Relaxed structures: Rb2SCl6

A uniaxial stress strained Rb2SCl6 along [111]. Positive strain is tensile. The atoms and the rest of the lattice relaxed, so that the only stress is the imposed one.

Rb2SCl6 (Fm-3m), relaxed in PBEsol+D3(BJ) (our DFT code):
{"group": "Fm-3m", "cell": {"a": 9.601}, "sites": [["Cl", "24e", 0, 0, 0.2401], ["Rb", "8c", 0.25, 0.25, 0.25], ["S", "4a", 0, 0, 0]]}

Rb2SCl6 (Fm-3m), relaxed in r2SCAN+D4 (our DFT code):
{"group": "Fm-3m", "cell": {"a": 9.872}, "sites": [["Cl", "24e", 0, 0, 0.2362], ["Rb", "8c", 0.25, 0.25, 0.25], ["S", "4a", 0, 0, 0]]}

Rb2SCl6 (Fm-3m), -0.5% uniaxial strain along [111], relaxed in r2SCAN (our DFT code):
{"group": "R-3m", "cell": {"a": 7.044, "c": 17.149}, "sites": [["Cl", "18h", 0.0209, 0.5104, 0.7452], ["Rb", "6c", 0, 0, 0.2503], ["S", "3a", 0, 0, 0]]}

Rb2SCl6 (Fm-3m), -0.5% uniaxial strain along [111], relaxed in PBEsol (VASP):
{"group": "R-3m", "cell": {"a": 6.961, "c": 16.946}, "sites": [["Cl", "18h", 0.0199, 0.51, 0.7454], ["Rb", "6c", 0, 0, 0.2503], ["S", "3a", 0, 0, 0]]}

Rb2SCl6 (Fm-3m), -0.5% uniaxial strain along [111], relaxed in PBEsol+D3(BJ) (our DFT code):
{"group": "R-3m", "cell": {"a": 6.796, "c": 16.547}, "sites": [["Cl", "18h", 0.0134, 0.5067, 0.747], ["Rb", "6c", 0, 0, 0.2504], ["S", "3a", 0, 0, 0]]}

Rb2SCl6 (Fm-3m), +0.5% uniaxial strain along [111], relaxed in r2SCAN (our DFT code):
{"group": "R-3m", "cell": {"a": 7.029, "c": 17.322}, "sites": [["Cl", "18h", 0.0203, 0.5102, 0.7445], ["Rb", "6c", 0, 0, 0.2497], ["S", "3a", 0, 0, 0]]}

Rb2SCl6 (Fm-3m), +0.5% uniaxial strain along [111], relaxed in PBEsol (VASP):
{"group": "R-3m", "cell": {"a": 6.946, "c": 17.117}, "sites": [["Cl", "18h", 0.0194, 0.5097, 0.7448], ["Rb", "6c", 0, 0, 0.2497], ["S", "3a", 0, 0, 0]]}

Rb2SCl6 (Fm-3m), +0.5% uniaxial strain along [111], relaxed in PBEsol+D3(BJ) (our DFT code):
{"group": "R-3m", "cell": {"a": 6.782, "c": 16.713}, "sites": [["Cl", "18h", 0.0129, 0.5064, 0.7464], ["Rb", "6c", 0, 0, 0.2496], ["S", "3a", 0, 0, 0]]}

Rb2SCl6 (Fm-3m), +1% uniaxial strain along [111], relaxed in r2SCAN (our DFT code):
{"group": "R-3m", "cell": {"a": 7.022, "c": 17.408}, "sites": [["Cl", "18h", 0.0201, 0.51, 0.7442], ["Rb", "6c", 0, 0, 0.2494], ["S", "3a", 0, 0, 0]]}

Rb2SCl6 (Fm-3m), +1% uniaxial strain along [111], relaxed in PBEsol (VASP):
{"group": "R-3m", "cell": {"a": 6.94, "c": 17.202}, "sites": [["Cl", "18h", 0.0192, 0.5096, 0.7444], ["Rb", "6c", 0, 0, 0.2494], ["S", "3a", 0, 0, 0]]}

Rb2SCl6 (Fm-3m), +1% uniaxial strain along [111], relaxed in PBEsol+D3(BJ) (our DFT code):
{"group": "R-3m", "cell": {"a": 6.776, "c": 16.796}, "sites": [["Cl", "18h", 0.0127, 0.5063, 0.7461], ["Rb", "6c", 0, 0, 0.2493], ["S", "3a", 0, 0, 0]]}

Rb2SCl6 (Fm-3m), +1% uniaxial strain along [111], relaxed in r2SCAN+D4 (our DFT code):
{"group": "R-3m", "cell": {"a": 6.967, "c": 17.271}, "sites": [["Cl", "18h", 0.018, 0.509, 0.7448], ["Rb", "6c", 0, 0, 0.2493], ["S", "3a", 0, 0, 0]]}

Rb2SCl6 (Fm-3m), +1% uniaxial strain along [111], other dimensions held, relaxed in r2SCAN (our DFT code):
{"group": "R-3m", "cell": {"a": 7.036, "c": 17.408}, "sites": [["Cl", "18h", 0.0206, 0.5103, 0.7442], ["Rb", "6c", 0, 0, 0.2495], ["S", "3a", 0, 0, 0]]}

Rb2SCl6 (Fm-3m), +1% uniaxial strain along [111], other dimensions held, relaxed in PBEsol (VASP):
{"group": "R-3m", "cell": {"a": 6.953, "c": 17.202}, "sites": [["Cl", "18h", 0.0197, 0.5099, 0.7444], ["Rb", "6c", 0, 0, 0.2495], ["S", "3a", 0, 0, 0]]}

Rb2SCl6 (Fm-3m), +1% uniaxial strain along [111], other dimensions held, relaxed in PBEsol+D3(BJ) (our DFT code):
{"group": "R-3m", "cell": {"a": 6.789, "c": 16.796}, "sites": [["Cl", "18h", 0.0132, 0.5066, 0.7461], ["Rb", "6c", 0, 0, 0.2494], ["S", "3a", 0, 0, 0]]}
